Crystal record: NiBi2SnO6 (Cm)

This crystal was built from MnBi2SnO6 (Cm; itself made from BiFeO3 by substitution) by replacing Mn by Fe, then replacing Fe by Ni.

Method
Structure relaxed by PBE in a DFT program. Relaxed separately: the machine-learned potential MACE-MPA-0.

Computing times, on virtual CPUs of a shared Intel Xeon (Granite Rapids) server
Method | k-points | One run
PBE | 7×7×4 | 2.4 min on 4 CPUs
r2SCAN+rVV10 | 7×7×4 | 3.7 min on 2 CPUs
HSE06 | 4×4×2 | 2.6 min on 4 CPUs
MACE-MPA-0 | n/a | under 1 s on 1 CPU
One run is the wall time to compute the 10-atom cell from scratch, at fixed geometry with those k-points, plus any analysis of its bands, orbitals and charges, which differs between methods.

A machine-learned potential finds that this structure, once disturbed, distorts and gains at least 42 meV per atom. PBE often misses the gap of magnetic compounds like this one. Bulk NiBi2SnO6 was computed with parallel spins. At its relaxed geometry under PBE, the lower of two antiparallel starts ends about 130 meV per magnetic atom lower, so the moment, gap and stability given are not the ground state's.

Structure
The crystal is monoclinic (Cm). Its primitive cell in JSON:
{"lattice_angstrom": [[2.9881, -2.8978, -0.0054], [2.9881, 2.8978, -0.0054], [-0.3318, 0.0, 8.2553]], "species": ["O", "O", "O", "O", "O", "O", "Ni", "Sn", "Bi", "Bi"], "fractional": [[0.1055, 0.5626, 0.4722], [0.5626, 0.1055, 0.4722], [0.1023, 0.1023, 0.2167], [0.1045, 0.568, 0.9405], [0.568, 0.1045, 0.9405], [0.0918, 0.0918, 0.7178], [0.039, 0.039, 0.4765], [0.0562, 0.0562, 0.9709], [0.4621, 0.4621, 0.2932], [0.4537, 0.4537, 0.7268]]}

Stability
At 0 K, MACE-MPA-0 finds it unstable, with imaginary vibration at the zone centre (down to 40i cm⁻¹).

Properties
Formation energy (eV/atom): PBE gives −1.120
Spin moment per atom (μB): PBE gives 0.20
Volume per atom (Å³): PBE gives 14.30, MACE-MPA-0 gives 14.17

It has no band gap in PBE, and the states at the Fermi level are mainly Ni d and O p. r2SCAN+rVV10 in a DFT program disagrees on the band gap, giving 0.96 eV.